Relaxed structures: Ca4Cu

The amount of Zn in Ca4Cu was varied, by putting it in place of one Cu atom in cells of 40 and 20 atoms. In each cell the atoms and the lattice relaxed.

Ca4Cu (P-421c), relaxed in r2SCAN:
{"group": "P-42_1c", "cell": {"a": 6.813, "c": 7.413}, "sites": [["Ca", "8e", 0.1675, 0.266, 0.3419], ["Cu", "2a", 0, 0, 0]]}

Ca4Cu (P-421c), relaxed in HISS:
{"group": "P-42_1c", "cell": {"a": 6.921, "c": 7.608}, "sites": [["Ca", "8e", 0.1659, 0.2653, 0.344], ["Cu", "2a", 0, 0, 0]]}

Ca4Cu (P-421c), relaxed in HSE06:
{"group": "P-42_1c", "cell": {"a": 6.885, "c": 7.539}, "sites": [["Ca", "8e", 0.1653, 0.2646, 0.3428], ["Cu", "2a", 0, 0, 0]]}

Zn substituting for Cu in Ca4Cu (P-421c), 12.5% Zn, relaxed in PBEsol:
40
Lattice="6.7297 6.7295 -7.246 -6.7336 6.7295 -7.2496 -6.7296 6.7337 7.2498" pbc="T T T"
Ca -1.11 11.649 -12.021
Ca -1.771 14.57 -9.69
Ca -5.112 9.044 -8.464
Ca 1.573 8.981 -8.404
Ca -1.595 11.199 -8.404
Ca -5.165 15.742 -8.397
Cu -0.004 6.73 -7.235
Ca -2.285 8.299 -6.094
Ca -4.481 11.889 -6.094
Ca -2.262 15.057 -6.086
Ca 4.414 8.351 -6.027
Ca -1.066 4.933 -4.777
Ca -5.629 8.544 -4.773
Ca 1.061 8.531 -4.776
Ca -7.853 11.693 -4.78
Ca -1.113 11.694 -4.8
Ca -5.616 15.234 -4.778
Cu -3.359 3.375 -3.619
Cu 3.354 3.37 -3.629
Cu -3.354 10.087 -3.629
Cu 3.358 10.083 -3.615
Ca 1.8 5.666 -2.473
Ca -1.799 7.794 -2.466
Ca -4.961 12.343 -2.47
Ca -8.501 14.58 -2.464
Ca -1.811 14.567 -2.469
Ca -4.961 5.62 -2.449
Ca -5.136 8.99 -1.156
Ca -1.619 11.146 -1.213
Ca -8.304 11.209 -1.156
Ca -1.567 4.447 -1.15
Zn -0.002 0 0
Cu -6.733 6.732 0
Cu -0.002 6.732 -0.011
Ca -4.45 11.897 1.15
Ca -4.472 5.139 1.155
Ca -2.253 8.307 1.162
Ca -11.148 11.844 1.213
Ca -5.622 8.504 2.448
Ca -4.918 5.627 4.772

Zn substituting for Cu in Ca4Cu (P-421c), 12.5% Zn, relaxed in r2SCAN:
40
Lattice="6.8357 6.8357 -7.3892 -6.8425 6.8358 -7.3952 -6.8358 6.8424 7.3952" pbc="T T T"
Ca -1.147 11.831 -12.258
Ca -1.809 14.82 -9.89
Ca 1.587 9.103 -8.558
Ca -5.203 9.174 -8.623
Ca -1.614 11.393 -8.565
Ca -5.254 15.974 -8.552
Cu -0.007 6.837 -7.375
Zn 6.833 6.836 -7.389
Cu -0.007 13.676 -7.389
Ca -2.306 8.425 -6.225
Ca 4.495 8.475 -6.154
Ca -4.573 12.09 -6.23
Ca -2.283 15.29 -6.211
Ca -1.099 5.003 -4.861
Ca -5.704 8.683 -4.866
Ca 1.091 8.676 -4.858
Ca -7.996 11.869 -4.862
Ca -1.152 11.872 -4.886
Ca -5.691 15.488 -4.859
Cu -3.411 3.428 -3.694
Cu 3.406 3.424 -3.699
Cu -3.407 10.244 -3.698
Cu 3.409 10.242 -3.686
Ca -5.032 5.69 -2.51
Ca 1.837 5.741 -2.536
Ca -1.835 7.932 -2.525
Ca -5.029 12.523 -2.534
Ca -8.648 14.828 -2.523
Ca -1.844 14.815 -2.518
Ca -1.584 4.534 -1.16
Ca -5.224 9.115 -1.172
Ca -1.635 11.335 -1.226
Ca -8.425 11.405 -1.166
Cu -0.004 6.84 -0.014
Ca -4.561 5.229 1.169
Ca -2.271 8.43 1.176
Ca -11.338 12.043 1.225
Ca -4.537 12.095 1.159
Ca -5.693 8.65 2.507
Ca -4.992 5.701 4.863

Zn substituting for Cu in Ca4Cu (P-421c), 12.5% Zn, relaxed in HSE06:
40
Lattice="6.9146 6.9147 -7.5067 -6.9213 6.9146 -7.5129 -6.9145 6.921 7.5125" pbc="T T T"
Ca -1.143 11.983 -12.448
Ca -1.822 14.978 -10.059
Ca 1.617 9.222 -8.688
Ca -5.257 9.288 -8.742
Ca -1.642 11.512 -8.694
Ca -5.302 16.171 -8.682
Cu -0.007 6.916 -7.494
Zn 6.912 6.916 -7.506
Cu -0.007 13.833 -7.507
Ca -2.346 8.534 -6.331
Ca 4.538 8.579 -6.271
Ca -4.612 12.218 -6.336
Ca -2.321 15.477 -6.317
Ca -1.152 12.017 -4.952
Ca -1.103 5.073 -4.934
Ca -5.788 8.769 -4.939
Ca 1.094 8.765 -4.931
Ca -8.076 12.014 -4.932
Ca -5.769 15.658 -4.929
Cu -3.448 3.465 -3.751
Cu 3.448 3.465 -3.76
Cu -3.448 10.359 -3.759
Cu 3.446 10.361 -3.743
Ca -5.098 5.768 -2.562
Ca 1.847 5.816 -2.581
Ca -1.845 8.014 -2.569
Ca -5.095 12.679 -2.582
Ca -8.739 14.987 -2.571
Ca -1.85 14.968 -2.563
Ca -1.614 4.572 -1.172
Ca -5.274 9.232 -1.184
Ca -8.533 11.523 -1.179
Ca -1.66 11.456 -1.227
Cu -0.004 6.919 -0.013
Ca -4.601 5.279 1.18
Ca -2.311 8.538 1.188
Ca -11.46 12.176 1.226
Ca -4.576 12.222 1.17
Ca -5.772 8.741 2.558
Ca -5.064 5.784 4.936

Zn substituting for Cu in Ca4Cu (P-421c), 25% Zn, relaxed in PBEsol:
20
Lattice="6.747 6.7471 0.0013 -6.747 6.747 -0.0002 0.0009 -6.7463 7.2647" pbc="T T T"
Zn -0.001 0 0
Cu -0.001 6.747 0.001
Ca 2.284 5.182 1.14
Ca -2.284 8.313 1.142
Ca -2.31 1.628 1.223
Ca -4.437 5.121 1.221
Ca 1.122 1.831 2.478
Ca 5.625 4.918 2.478
Ca -1.077 4.98 2.473
Ca 1.077 8.516 2.474
Cu -3.373 3.374 3.633
Cu 3.374 3.373 3.633
Ca 1.769 -1.077 4.791
Ca -1.767 1.077 4.794
Ca 4.917 1.122 4.789
Ca 1.831 5.625 4.787
Ca -5.119 2.31 6.043
Ca -1.626 4.437 6.043
Ca -1.564 -2.285 6.125
Ca 1.567 2.284 6.126

Zn substituting for Cu in Ca4Cu (P-421c), 25% Zn, relaxed in r2SCAN:
20
Lattice="6.858 6.8578 0.0053 -6.8578 6.8576 -0.0004 0.0031 -6.855 7.3931" pbc="T T T"
Cu -0.003 6.858 0.003
Zn 6.855 6.858 0.005
Ca -2.337 1.648 1.238
Ca -4.521 5.214 1.229
Ca 2.306 5.282 1.152
Ca -2.307 8.439 1.161
Ca 1.153 1.872 2.526
Ca 5.703 4.993 2.528
Ca -1.108 5.054 2.528
Ca 1.107 8.668 2.532
Cu -3.426 3.429 3.698
Cu 3.431 3.427 3.7
Ca 1.81 -1.107 4.864
Ca -1.803 1.108 4.873
Ca 4.993 1.155 4.878
Ca 1.872 5.704 4.87
Ca -1.574 -2.306 6.24
Ca -5.207 2.337 6.161
Ca 1.583 2.306 6.244
Ca -1.641 4.522 6.162

Zn substituting for Cu in Ca4Cu (P-421c), 25% Zn, relaxed in HISS:
20
Lattice="6.968 6.9681 0.0077 -6.9681 6.9682 -0.0011 0.0049 -6.9645 7.557" pbc="T T T"
Cu -0.005 6.969 0.003
Zn 6.965 6.969 0.008
Ca -2.384 1.673 1.24
Ca -4.584 5.301 1.228
Ca 2.354 5.367 1.171
Ca -2.355 8.576 1.182
Ca 1.15 1.889 2.588
Ca -1.115 5.135 2.599
Ca 5.816 5.088 2.592
Ca 1.114 8.81 2.604
Cu -3.48 3.483 3.78
Cu 3.488 3.481 3.784
Ca 1.842 -1.113 4.957
Ca -1.832 1.115 4.968
Ca 5.089 1.151 4.983
Ca 1.889 5.818 4.972
Ca -5.291 2.385 6.324
Ca -1.663 4.585 6.326
Ca -1.597 -2.354 6.385
Ca 1.612 2.354 6.39

Zn substituting for Cu in Ca4Cu (P-421c), 25% Zn, relaxed in HSE06:
20
Lattice="6.9334 6.9333 0.007 -6.9334 6.9332 -0.0005 0.0041 -6.9296 7.4995" pbc="T T T"
Cu -0.004 6.934 0.003
Zn 6.93 6.934 0.007
Ca -2.376 1.67 1.243
Ca -4.558 5.269 1.232
Ca 2.347 5.335 1.165
Ca -2.348 8.539 1.176
Ca 1.144 1.88 2.566
Ca -1.105 5.116 2.57
Ca 5.787 5.062 2.569
Ca 1.104 8.76 2.576
Cu -3.463 3.466 3.751
Cu 3.47 3.464 3.755
Ca 1.827 -1.104 4.928
Ca -1.818 1.106 4.938
Ca 5.062 1.146 4.947
Ca 1.88 5.788 4.937
Ca -1.596 -2.347 6.333
Ca 1.609 2.347 6.338
Ca -5.26 2.376 6.264
Ca -1.661 4.558 6.265
